Relaxed structures: SnPtTe4

In SnPtTe4, one Sn atom in 4 was replaced by In, Ta or Bi. All runs used one cell of 24 atoms, in which the atoms and the lattice relaxed.

SnPtTe4 (P2/m), relaxed in PBE+D3(BJ) (VASP):
{"group": "P2/m", "cell": {"a": 5.375, "b": 4.142, "c": 7.267, "beta": 90.49}, "sites": [["Pt", "1a", 0, 0, 0], ["Sn", "1f", 0, 0.5, 0.5], ["Te", "2m", 0.3006, 0, 0.3054], ["Te", "2n", 0.2698, 0.5, 0.8579]]}

In substituting for Sn in SnPtTe4 (P2/m), 1 in 4, relaxed in PBE+D3(BJ) (VASP):
{"group": "C2/m", "cell": {"a": 10.694, "b": 16.567, "c": 8.986, "beta": 125.86}, "sites": [["In", "2d", 0, 0.5, 0.5], ["Pt", "8j", 0.2496, 0.1252, 0.9993], ["Sn", "2c", 0, 0, 0.5], ["Sn", "4h", 0, 0.2504, 0.5], ["Te", "4i", 0.0432, 0, 0.8574], ["Te", "4i", 0.0442, 0.5, 0.8545], ["Te", "8j", 0.0439, 0.2502, 0.8579], ["Te", "8j", 0.2469, 0.3752, 0.6949], ["Te", "8j", 0.2477, 0.1248, 0.6946]]}

Ta substituting for Sn in SnPtTe4 (P2/m), 1 in 4, relaxed in PBE+D3(BJ) (VASP):
{"group": "C2/m", "cell": {"a": 11.021, "b": 16.531, "c": 8.961, "beta": 127.72}, "sites": [["Pt", "8j", 0.2481, 0.1251, 0.9949], ["Sn", "2d", 0, 0.5, 0.5], ["Sn", "4h", 0, 0.2509, 0.5], ["Ta", "2c", 0, 0, 0.5], ["Te", "4i", 0.1877, 0, 0.1366], ["Te", "4i", 0.2011, 0.5, 0.1651], ["Te", "8j", 0.0501, 0.375, 0.3036], ["Te", "8j", 0.0561, 0.1169, 0.3257], ["Te", "8j", 0.1868, 0.2495, 0.1399]]}

Bi substituting for Sn in SnPtTe4 (P2/m), 1 in 4, relaxed in PBE+D3(BJ) (VASP):
{"group": "C2/m", "cell": {"a": 10.711, "b": 16.583, "c": 9.047, "beta": 125.48}, "sites": [["Bi", "2d", 0, 0.5, 0.5], ["Pt", "8j", 0.2477, 0.1255, 0.9947], ["Sn", "2c", 0, 0, 0.5], ["Sn", "4h", 0, 0.2506, 0.5], ["Te", "4i", 0.0425, 0, 0.8557], ["Te", "4i", 0.0471, 0.5, 0.8677], ["Te", "8j", 0.0447, 0.251, 0.8583], ["Te", "8j", 0.2461, 0.1274, 0.2968], ["Te", "8j", 0.2465, 0.1251, 0.6925]]}
